Relaxed structures: CuInSe2

In CuInSe2, one Se atom in 16 was replaced by P or Te. All runs used one cell of 32 atoms, in which the atoms and the lattice relaxed.

P substituting for Se in CuInSe2 (I-42d), 1 in 16, relaxed in PBEsol (VASP):
32
Lattice="5.7264 -5.7356 0.0046 -5.7264 -5.7356 0.0046 -5.7264 0.0093 -11.6427" pbc="T T T"
Cu -5.662 -11.378 -11.58
In -8.564 -8.583 -11.611
Cu -5.734 -5.756 -11.633
In -2.979 -8.694 -11.535
P -4.593 -10.029 -10.179
Se -1.232 -7.17 -10.228
Se -4.487 -4.294 -10.184
Se -6.959 -7.152 -10.135
Cu -5.662 -8.68 -8.779
In -2.837 -5.74 -8.753
In -8.705 -5.628 -8.828
Cu -5.734 -2.831 -8.735
Se -4.29 -7.368 -7.293
Se -7.159 -4.112 -7.3
Se -1.426 -4.1 -7.271
Se -4.264 -1.621 -7.287
Cu -2.849 -8.601 -5.835
In -5.727 -5.727 -5.839
In 0.013 -5.748 -5.83
Cu -2.862 -2.868 -5.812
Se -1.628 -7.166 -4.36
Se -4.096 -4.307 -4.354
Se 1.631 -4.29 -4.371
Se -1.616 -1.43 -4.365
In 0.013 -8.584 -2.89
Cu -2.849 -5.731 -2.886
Cu 2.865 -5.728 -2.913
In 0 -2.869 -2.886
Se -1.426 -10.232 -1.449
Se -4.29 -6.964 -1.428
Se 1.463 -6.975 -1.438
Se -1.432 -4.485 -1.425

Te substituting for Se in CuInSe2 (I-42d), 1 in 16, relaxed in PBEsol (VASP):
32
Lattice="5.8031 -5.7964 0.0008 -5.8031 -5.7964 0.0008 -5.8031 0.0016 -11.6324" pbc="T T T"
In -2.906 -2.892 -11.624
Te -4.61 -10.142 -10.177
Se -1.255 -7.256 -10.173
Se -7.058 -7.232 -10.182
Se -4.541 -4.346 -10.178
In -8.649 -5.835 -8.652
In -2.906 -5.8 -8.731
Cu -5.787 -2.902 -8.723
Cu -5.888 -8.61 -8.613
Se -4.348 -7.411 -7.239
Se -7.214 -4.153 -7.246
Se -1.495 -4.163 -7.232
Se -4.347 -1.668 -7.245
Cu -2.879 -8.685 -5.829
In -5.779 -5.776 -5.775
In -0.004 -5.807 -5.829
Cu -2.92 -2.906 -5.769
Se -1.636 -7.245 -4.361
Se 1.65 -4.348 -4.416
Se -1.631 -1.449 -4.362
Se -4.153 -4.345 -4.308
Cu 2.883 -5.788 -2.954
In -0.004 -8.683 -2.893
Cu -2.879 -5.805 -2.893
In 0.024 -2.917 -2.949
Se -1.495 -10.327 -1.49
Se -4.348 -7.079 -1.483
Se 1.456 -7.025 -1.478
Se -1.411 -4.541 -1.477
In -2.846 -2.859 -0.071
Cu -0.085 -0.083 -0.11
Cu 0.016 -5.792 0
